Relaxed structures: Sc2InN3

In Sc2InN3, one Sc atom in 10 was replaced by Al, Ca or Zr. All runs used one cell of 30 atoms, in which the atoms and the lattice relaxed.

Al substituting for Sc in Sc2InN3 (I4/mmm), 1 in 10, relaxed in r2SCAN (VASP):
{"group": "I4", "cell": {"a": 7.175, "c": 13.652}, "sites": [["Al", "2a", 0, 0, 0.5298], ["In", "2a", 0, 0, 0.1999], ["In", "8c", 0.0991, 0.2984, 0.6993], ["N", "2a", 0, 0, 0.0283], ["N", "2a", 0, 0, 0.3778], ["N", "2a", 0, 0, 0.6848], ["N", "8c", 0.0971, 0.2925, 0.5296], ["N", "8c", 0.0982, 0.2986, 0.2005], ["N", "8c", 0.0998, 0.2987, 0.871], ["Sc", "2a", 0, 0, 0.8705], ["Sc", "8c", 0.0993, 0.2984, 0.3688], ["Sc", "8c", 0.1043, 0.3018, 0.033]]}

Al substituting for Sc in Sc2InN3 (I4/mmm), 1 in 10, relaxed in PBEsol (VASP):
{"group": "I4", "cell": {"a": 7.133, "c": 13.59}, "sites": [["Al", "2a", 0, 0, 0.5294], ["In", "2a", 0, 0, 0.2001], ["In", "8c", 0.0993, 0.2985, 0.6994], ["N", "2a", 0, 0, 0.0278], ["N", "2a", 0, 0, 0.3776], ["N", "2a", 0, 0, 0.6842], ["N", "8c", 0.0976, 0.2938, 0.5291], ["N", "8c", 0.0983, 0.2987, 0.2006], ["N", "8c", 0.0998, 0.2986, 0.8716], ["Sc", "2a", 0, 0, 0.8709], ["Sc", "8c", 0.0995, 0.2986, 0.3689], ["Sc", "8c", 0.1035, 0.3018, 0.0329]]}

Ca substituting for Sc in Sc2InN3 (I4/mmm), 1 in 10, relaxed in r2SCAN (VASP):
{"group": "I4", "cell": {"a": 7.242, "c": 13.839}, "sites": [["Ca", "2a", 0, 0, 0.5358], ["In", "2a", 0, 0, 0.1996], ["In", "8c", 0.1005, 0.3004, 0.6997], ["N", "2a", 0, 0, 0.0302], ["N", "2a", 0, 0, 0.363], ["N", "2a", 0, 0, 0.7091], ["N", "8c", 0.1019, 0.3007, 0.8709], ["N", "8c", 0.1024, 0.3022, 0.1996], ["N", "8c", 0.1052, 0.3136, 0.528], ["Sc", "2a", 0, 0, 0.8683], ["Sc", "8c", 0.0995, 0.3, 0.0319], ["Sc", "8c", 0.1, 0.2996, 0.3684]]}

Ca substituting for Sc in Sc2InN3 (I4/mmm), 1 in 10, relaxed in PBEsol (VASP):
{"group": "I4", "cell": {"a": 7.195, "c": 13.765}, "sites": [["Ca", "2a", 0, 0, 0.5361], ["In", "2a", 0, 0, 0.1996], ["In", "8c", 0.1006, 0.3005, 0.6997], ["N", "2a", 0, 0, 0.0295], ["N", "2a", 0, 0, 0.3637], ["N", "2a", 0, 0, 0.7092], ["N", "8c", 0.1019, 0.3006, 0.8714], ["N", "8c", 0.1024, 0.3021, 0.1996], ["N", "8c", 0.1052, 0.3135, 0.5273], ["Sc", "2a", 0, 0, 0.8686], ["Sc", "8c", 0.0995, 0.2998, 0.0316], ["Sc", "8c", 0.0999, 0.2996, 0.3687]]}

Zr substituting for Sc in Sc2InN3 (I4/mmm), 1 in 10, relaxed in r2SCAN (VASP):
{"group": "I4", "cell": {"a": 7.217, "c": 13.761}, "sites": [["In", "2a", 0, 0, 0.1991], ["In", "8c", 0.1006, 0.3012, 0.7013], ["N", "2a", 0, 0, 0.0291], ["N", "2a", 0, 0, 0.373], ["N", "2a", 0, 0, 0.6988], ["N", "8c", 0.0993, 0.3, 0.8707], ["N", "8c", 0.0994, 0.2975, 0.5292], ["N", "8c", 0.1, 0.2996, 0.2001], ["Sc", "2a", 0, 0, 0.8691], ["Sc", "8c", 0.0983, 0.2993, 0.0313], ["Sc", "8c", 0.1014, 0.3023, 0.3674], ["Zr", "2a", 0, 0, 0.5304]]}

Zr substituting for Sc in Sc2InN3 (I4/mmm), 1 in 10, relaxed in PBEsol (VASP):
{"group": "I4", "cell": {"a": 7.167, "c": 13.7}, "sites": [["In", "2a", 0, 0, 0.799], ["In", "8c", 0.1005, 0.3012, 0.3014], ["N", "2a", 0, 0, 0.2989], ["N", "2a", 0, 0, 0.6286], ["N", "2a", 0, 0, 0.973], ["N", "8c", 0.0993, 0.3, 0.4714], ["N", "8c", 0.0995, 0.2978, 0.1287], ["N", "8c", 0.1002, 0.2997, 0.8], ["Sc", "2a", 0, 0, 0.4693], ["Sc", "8c", 0.0983, 0.2993, 0.6311], ["Sc", "8c", 0.1013, 0.3022, 0.9676], ["Zr", "2a", 0, 0, 0.1304]]}
